BaIn2SnO6 (R-3)

BaIn2SnO6 was built from SrIn2SnO6 (R-3) by replacing Sr by Ba.

r2SCAN: meta-GGA DFT (VASP), gave the structure
HSE06: hybrid DFT (VASP), at the r2SCAN geometry
PBEsol: plane-wave DFT (VASP), relaxed for itself
SevenNet-0: machine-learned potential, relaxed for itself

Computing times, on virtual CPUs of a shared Intel Xeon server
Method | k-points | One run
r2SCAN (VASP) | 6×6×6 | 5.9 min on 2 CPUs
PBEsol (VASP) | 6×6×6 | 5.5 min on 1 CPU
r2SCAN+rVV10 (VASP) | 6×6×6 | 10 min on 2 CPUs
HLE17 (VASP) | 6×6×6 | 8.7 min on 2 CPUs
DSH (VASP) | 3×3×3 | 4.9 min on 16 CPUs
HSE06 (VASP) | 3×3×3 | 4.4 min on 16 CPUs
SevenNet-0 | n/a | under 1 s on 1 CPU
One run is the wall time to compute the 10-atom cell from scratch, at fixed geometry with those k-points, plus any analysis of its bands, orbitals and charges, which differs between methods. One run of DSH (VASP) leaves out the run for its permittivity. Semilocal runs correct the energies, forces and stresses of HSE06 (VASP) for a coarse k-mesh, and a single run's time leaves them out.

The HSE06 k-mesh is coarse, which can put its gap about 0.05 eV off.

Property | r2SCAN | HSE06 | PBEsol | SevenNet-0
Band gap (eV) | 2.98 | 3.95 | 2.44 | n/a
Formation energy (eV/atom) | −2.123 | n/a | −1.968 | −1.906
Volume per atom (Å³) | 16.87 | n/a | 16.67 | 17.41
Mean static permittivity | n/a | n/a | 10.3 | n/a
Bulk modulus (GPa) | 92 | n/a | 90 | 79
Harmonic-mean electron mass (m_e) | 0.350 | 0.347 | 0.336 | n/a
Mean electronic permittivity | n/a | n/a | 3.68 | n/a
Shear modulus (GPa) | 43 | n/a | 42 | 35

In r2SCAN the gap is indirect; the valence edge is mainly O p; the conduction edge is mainly In s, O s and O p. The hybrid DSH in the program VASP disagrees on the band gap, giving 5.43 eV.

At 0 K, PBEsol finds no imaginary vibration at the zone centre.

The crystal is trigonal (R-3). Its primitive cell in extended XYZ format, in Å:
10
Lattice="-2.7809 1.6056 -6.2956 2.7809 1.6056 -6.2956 0 -3.2111 -6.2956" pbc="T T T"
O 0.803 1.596 -10.542
O -0.803 -1.596 -8.345
O -1.784 -0.103 -10.542
O 1.784 0.103 -8.345
O 0.981 -1.494 -10.542
O -0.981 1.494 -8.345
Ba 0 0 0
In 0 0 -15.461
In 0 0 -3.425
Sn 0 0 -9.443

Ba has 6 O at 2.73 Å; In has 6 O at 2.14 to 2.27 Å; Sn has 6 O at 2.10 Å.